Computed properties of LiCaP (P-62m)

LiCaP was built from LiBaP (P-62m; itself made from NaBaP by substitution) by replacing Ba by Ca.

Method
Structure relaxed by PBEsol in our DFT code. Also run on that structure: G0W0@PBE (VASP) and r2SCAN+rVV10 (VASP). Relaxed separately: the machine-learned potential PET-OMat-S.

Computing times, on virtual CPUs of a shared Intel Xeon (Granite Rapids) server
Method | k-points | One run
PBEsol (our DFT code) | 4×4×6 | 8.7 s on 1 CPU
r2SCAN+rVV10 (VASP) | 4×4×6 | not given
HSE06@PBE (GPAW) | 2×2×3 | not given
G0W0@PBE (VASP) | 2×2×3 | not given
PET-OMat-S | n/a | under 1 s on 1 CPU
One run is the wall time to compute the 9-atom cell from scratch, at fixed geometry with those k-points, plus any analysis of its bands, orbitals and charges, which differs between methods.

The G0W0@PBE gap is rough, as its k-mesh is coarse. The formation energy's elemental references include orthorhombic P.

Properties
Band gap (eV): PBEsol gives 1.28, G0W0@PBE gives 2.52, r2SCAN+rVV10 gives 1.73
Formation energy (eV/atom): PBEsol gives −1.067, PET-OMat-S gives −1.046
Volume per atom (Å³): PBEsol gives 18.83, PET-OMat-S gives 19.47
Bulk modulus (GPa): PBEsol gives 53, PET-OMat-S gives 49
Harmonic-mean electron mass (m_e): PBEsol gives 0.351, r2SCAN+rVV10 gives 0.386
Harmonic-mean hole mass (m_e): PBEsol gives 0.31, r2SCAN+rVV10 gives 0.35
Shear modulus (GPa): PBEsol gives 43, PET-OMat-S gives 38
Highest TO phonon at Γ (cm⁻¹): PBEsol gives 399, PET-OMat-S gives 383

In PBEsol the gap is direct; the valence edge is mainly P p; the conduction edge is mainly Ca d.

Stability
At 0 K, PBEsol finds no imaginary vibration at the zone centre.

Structure
Hexagonal, P-62m (No. 189), with a = 6.903 Å, c = 4.106 Å
Li 3f (0, 0.7639, 0)
P 2c (1/3, 2/3, 0), 1b (0, 0, 1/2)
Ca 3g (0, 0.4217, 1/2)